Relaxed structures: BiInSb2Te6

Sheets with different numbers of (100) layers were taken from layered BiInSb2Te6, stacked as in the bulk. Indices refer to the conventional cell of the ordered crystal (Cm). Each sheet stands free in vacuum, and its atoms and in-plane lattice relaxed.

A sheet of BiInSb2Te6 (Cm), 1 layer, relaxed in PBE+D3(BJ) (VASP):
10
Lattice="4.2778 0 0 0 7.3405 0 0 0 20.3832" pbc="T T F"
Te 0 2.328 6.534
Te 2.139 6.17 6.474
Sb 2.139 1.188 8.256
Bi 0 4.884 8.253
Te 2.139 3.686 10.285
Te 0 7.314 10.294
In 2.139 6.136 12.211
Sb 0 2.48 12.281
Te 0 4.956 13.831
Te 2.139 1.231 13.911

A sheet of BiInSb2Te6 (Cm), 2 layers, relaxed in PBE+D3(BJ) (VASP):
20
Lattice="4.29 0 0 0 7.3593 0 0 0 30.3424" pbc="T T F"
Te 0 2.337 6.517
Te 2.145 6.183 6.453
Sb 2.145 1.186 8.225
Bi 0 4.902 8.234
Te 2.145 3.696 10.255
Te 0 7.332 10.271
Sb 0 2.484 12.237
In 2.145 6.139 12.177
Te 0 4.957 13.817
Te 2.145 1.234 13.866
Te 0 0.105 16.473
Te 2.145 3.672 16.514
Sb 0 2.51 18.23
Bi 2.145 6.202 18.274
Te 2.145 1.291 20.277
Te 0 4.99 20.278
In 0 0.115 22.185
Sb 2.145 3.796 22.273
Te 2.145 6.286 23.8
Te 0 2.547 23.897
